MgTi2Rh3 (P4/mmm)

The starting structure is a calculated one from the Open Quantum Materials Database.

Our DFT code relaxed the cell in r2SCAN, with our DFT code's soft PAW datasets, plane waves to 500 eV, Gaussian smearing of 0.1 eV. A copy was also relaxed with PBEsol (our DFT code).

Computing times, on virtual CPUs of a shared Intel Xeon server
Method | k-points | One run
r2SCAN (our DFT code) | 11×11×4 | 1.8 min on 1 CPU
PBEsol (our DFT code) | 11×11×4 | 2.2 min on 1 CPU
r2SCAN+SOC (VASP) | 11×11×4 | not given
OFR2 (VASP) | 11×11×4 | not given
rSCAN (VASP) | 11×11×4 | not given
HSE06 (our DFT code) | 9×9×3 | 2.4 min on 2 CPUs
One run is the wall time to compute the 6-atom cell from scratch, at fixed geometry with those k-points, plus any analysis of its bands, orbitals and charges, which differs between methods.

The plasma energy is the unscreened one, from the bands' slopes on the Fermi surface, which was sampled on a fine grid of its own, and not on the k-mesh. It is not the plasmon's energy, which is shifted by transitions between bands. Among metals that have been measured, Drude fits to optical data mostly come within 10% of such values for simple and noble metals. They are up to about 40% lower for transition metals and their compounds, and lower still for strongly correlated ones. The mean over directions is a root mean square, and can be far from the value in any one direction: here the values in the basal plane and along c differ by a factor of up to 2.0. The resistivity is only the part that phonons cause in a perfect, ordered crystal, by the Boltzmann equation with harmonic phonons and no thermal expansion. In tests, half of 74 compounds measured 1.1 to 2 times r2SCAN's value, or 1.2 to 2.1 times PBEsol's, in part from their defects. A quarter measured more, carbides often several times as much, and a few about a third less than was computed. The mean over directions is the inverse of the mean conductivity, and is near a polycrystal's value.

The crystal is tetragonal, P4/mmm (No. 123), with a = 3.104 Å, c = 9.220 Å. Its sites are Mg 1a (0, 0, 0); Ti 2g (0, 0, 0.331); Rh 1d (1/2, 1/2, 1/2), 2h (1/2, 1/2, 0.181).

Property | Method and value
Formation energy (eV/atom) | r2SCAN gives −0.829, PBEsol gives −0.760
Volume per atom (Å³) | r2SCAN gives 14.81, PBEsol gives 14.56
Resistivity from phonons at 300 K (mean over directions), in μΩ cm | r2SCAN gives 52.8, PBEsol gives 44.9
Drude plasma energy (mean over directions), in eV | r2SCAN gives 3.48, PBEsol gives 3.41

It has no band gap in r2SCAN, and the states at the Fermi level are mainly Ti d and Rh d. It has none in HSE06 either.

At 0 K, r2SCAN finds no imaginary vibration in a supercell of 192 atoms.